Relaxed structures: ZrSb

Films of ZrSb with (001) faces were cut to different thicknesses. Each has the bulk's composition, and bare surfaces. The in-plane lattice was held at the bulk's, and all atoms relaxed.

The (001) surface of ZrSb (P213), 5.6 Å film, relaxed in PBEsol (VASP):
8
Lattice="5.6141 0 0 0 5.6141 0 0 0 17.0017" pbc="T T F"
Sb 4.211 1.404 6.584
Sb 1.404 4.211 6.584
Zr 1.404 1.404 7.477
Zr 4.211 4.211 7.477
Zr 4.211 1.403 9.525
Zr 1.404 4.211 9.525
Sb 1.403 1.403 10.417
Sb 4.211 4.21 10.417

The (001) surface of ZrSb (P213), 8.4 Å film, relaxed in PBEsol (VASP):
12
Lattice="5.6141 0 0 0 5.6141 0 0 0 19.8089" pbc="T T F"
Sb 3.931 1.897 6.39
Zr 4.713 4.765 6.736
Sb 1.867 4.789 7.478
Zr 0.921 2.02 7.729
Zr 3.633 0.834 9.319
Sb 4.737 3.659 9.449
Sb 0.877 0.852 10.36
Zr 1.981 3.641 10.49
Zr 4.694 4.827 12.08
Sb 3.747 1.982 12.331
Zr 0.901 1.958 13.073
Sb 1.684 4.704 13.419

The (001) surface of ZrSb (P213), 11.2 Å film, relaxed in PBEsol (VASP):
16
Lattice="5.6141 0 0 0 5.6141 0 0 0 22.6161" pbc="T T F"
Sb 3.885 1.901 6.376
Zr 4.681 4.764 6.736
Sb 1.82 4.777 7.51
Zr 0.884 1.998 7.718
Zr 3.605 0.803 9.28
Sb 4.729 3.645 9.444
Sb 0.867 0.878 10.42
Zr 1.985 3.619 10.483
Zr 4.792 4.802 12.133
Sb 3.674 1.929 12.196
Sb 1.922 4.776 13.172
Zr 0.797 2.004 13.336
Zr 3.691 0.809 14.898
Sb 4.627 3.645 15.106
Zr 1.874 3.657 15.881
Sb 1.078 0.906 16.24
